Relaxed structures: In2GaAlAs4

Shear strain was applied to In2GaAlAs4 between [100] and [010]. The strain is the decrease of the right angle between them, in hundredths of a radian. Indices refer to the conventional cell of the ordered crystal (Cm). Only the atoms relaxed in the strained cells.

In2GaAlAs4 (Cm), +1.5% shear strain between [100] and [010], relaxed in PBE (VASP):
8
Lattice="-6.9934 -2.1578 0.0019 -6.9618 2.053 0.0019 1.2571 0.0094 -7.2001" pbc="T T T"
As -10.266 -0.074 -6.886
In -2.568 -0.022 -5.439
As 0.065 0.004 -5.05
In -6.326 -0.05 -3.552
As -3.71 -0.025 -3.027
Ga -10.127 -0.077 -1.759
As -7.678 -0.057 -1.239
Al -0.031 -0.005 -0.035

In2GaAlAs4 (Cm), +3% shear strain between [100] and [010], relaxed in PBE (VASP):
8
Lattice="-7.0091 -2.2102 0.0019 -6.946 2.0006 0.0019 1.2571 0.0188 -7.2001" pbc="T T T"
As -10.265 -0.148 -6.886
In -2.569 -0.046 -5.439
As 0.065 0.008 -5.051
In -6.326 -0.1 -3.552
As -3.711 -0.049 -3.027
Ga -10.127 -0.153 -1.759
As -7.677 -0.114 -1.239
Al -0.03 -0.009 -0.035

In2GaAlAs4 (Cm), +4.5% shear strain between [100] and [010], relaxed in PBE (VASP):
8
Lattice="-7.0249 -2.2626 0.0019 -6.9303 1.9483 0.0019 1.2571 0.0283 -7.2001" pbc="T T T"
As -10.265 -0.223 -6.886
In -2.569 -0.071 -5.439
As 0.065 0.012 -5.051
In -6.326 -0.15 -3.552
As -3.711 -0.072 -3.027
Ga -10.127 -0.229 -1.759
As -7.677 -0.17 -1.239
Al -6.96 1.936 -0.033
